Relaxed structures: PtNiGe2Si2

A uniaxial stress strained PtNiGe2Si2 along [0001]. Positive strain is tensile. Indices refer to the conventional cell of the ordered crystal (R-3m). The atoms and the rest of the lattice relaxed, so that the only stress is the imposed one.

PtNiGe2Si2 (R-3m), -1.2% uniaxial strain along [0001], relaxed in r2SCAN:
{"group": "R-3m", "cell": {"a": 4.076, "c": 19.557}, "sites": [["Ge", "6c", 0, 0, 0.13], ["Ni", "3b", 0, 0, 0.5], ["Pt", "3a", 0, 0, 0], ["Si", "6c", 0, 0, 0.3776]]}

PtNiGe2Si2 (R-3m), -1.2% uniaxial strain along [0001], relaxed in PBEsol:
{"group": "R-3m", "cell": {"a": 4.068, "c": 19.539}, "sites": [["Ge", "6c", 0, 0, 0.1301], ["Ni", "3b", 0, 0, 0.5], ["Pt", "3a", 0, 0, 0], ["Si", "6c", 0, 0, 0.3778]]}

PtNiGe2Si2 (R-3m), -1.2% uniaxial strain along [0001], relaxed in HISS:
{"group": "R-3m", "cell": {"a": 4.042, "c": 19.422}, "sites": [["Ge", "6c", 0, 0, 0.1297], ["Ni", "3b", 0, 0, 0.5], ["Pt", "3a", 0, 0, 0], ["Si", "6c", 0, 0, 0.3779]]}

PtNiGe2Si2 (R-3m), +1.2% uniaxial strain along [0001], relaxed in r2SCAN:
{"group": "R-3m", "cell": {"a": 4.039, "c": 20.033}, "sites": [["Ge", "6c", 0, 0, 0.1283], ["Ni", "3b", 0, 0, 0.5], ["Pt", "3a", 0, 0, 0], ["Si", "6c", 0, 0, 0.3791]]}

PtNiGe2Si2 (R-3m), +1.2% uniaxial strain along [0001], relaxed in PBEsol:
{"group": "R-3m", "cell": {"a": 4.03, "c": 20.014}, "sites": [["Ge", "6c", 0, 0, 0.1283], ["Ni", "3b", 0, 0, 0.5], ["Pt", "3a", 0, 0, 0], ["Si", "6c", 0, 0, 0.3793]]}

PtNiGe2Si2 (R-3m), +1.2% uniaxial strain along [0001], relaxed in HISS:
{"group": "R-3m", "cell": {"a": 4.011, "c": 19.893}, "sites": [["Ge", "6c", 0, 0, 0.1281], ["Ni", "3b", 0, 0, 0.5], ["Pt", "3a", 0, 0, 0], ["Si", "6c", 0, 0, 0.379]]}

PtNiGe2Si2 (R-3m), +2.4% uniaxial strain along [0001], relaxed in r2SCAN:
{"group": "R-3m", "cell": {"a": 4.019, "c": 20.27}, "sites": [["Ge", "6c", 0, 0, 0.1273], ["Ni", "3b", 0, 0, 0.5], ["Pt", "3a", 0, 0, 0], ["Si", "6c", 0, 0, 0.38]]}

PtNiGe2Si2 (R-3m), +2.4% uniaxial strain along [0001], relaxed in PBEsol:
{"group": "R-3m", "cell": {"a": 4.011, "c": 20.251}, "sites": [["Ge", "6c", 0, 0, 0.1275], ["Ni", "3b", 0, 0, 0.5], ["Pt", "3a", 0, 0, 0], ["Si", "6c", 0, 0, 0.3801]]}

PtNiGe2Si2 (R-3m), +2.4% uniaxial strain along [0001], relaxed in HISS:
{"group": "R-3m", "cell": {"a": 3.985, "c": 20.129}, "sites": [["Ge", "6c", 0, 0, 0.127], ["Ni", "3b", 0, 0, 0.5], ["Pt", "3a", 0, 0, 0], ["Si", "6c", 0, 0, 0.3801]]}

PtNiGe2Si2 (R-3m), +2.4% uniaxial strain along [0001], relaxed in HSE06:
{"group": "R-3m", "cell": {"a": 4.007, "c": 20.302}, "sites": [["Ge", "6c", 0, 0, 0.127], ["Ni", "3b", 0, 0, 0.5], ["Pt", "3a", 0, 0, 0], ["Si", "6c", 0, 0, 0.3799]]}

PtNiGe2Si2 (R-3m), +2.4% uniaxial strain along [0001], other dimensions held, relaxed in r2SCAN:
{"group": "R-3m", "cell": {"a": 4.059, "c": 20.27}, "sites": [["Ge", "6c", 0, 0, 0.1278], ["Ni", "3b", 0, 0, 0.5], ["Pt", "3a", 0, 0, 0], ["Si", "6c", 0, 0, 0.3793]]}

PtNiGe2Si2 (R-3m), +2.4% uniaxial strain along [0001], other dimensions held, relaxed in PBEsol:
{"group": "R-3m", "cell": {"a": 4.051, "c": 20.251}, "sites": [["Ge", "6c", 0, 0, 0.1279], ["Ni", "3b", 0, 0, 0.5], ["Pt", "3a", 0, 0, 0], ["Si", "6c", 0, 0, 0.3795]]}

PtNiGe2Si2 (R-3m), +2.4% uniaxial strain along [0001], other dimensions held, relaxed in HISS:
{"group": "R-3m", "cell": {"a": 4.028, "c": 20.129}, "sites": [["Ge", "6c", 0, 0, 0.1277], ["Ni", "3b", 0, 0, 0.5], ["Pt", "3a", 0, 0, 0], ["Si", "6c", 0, 0, 0.3792]]}
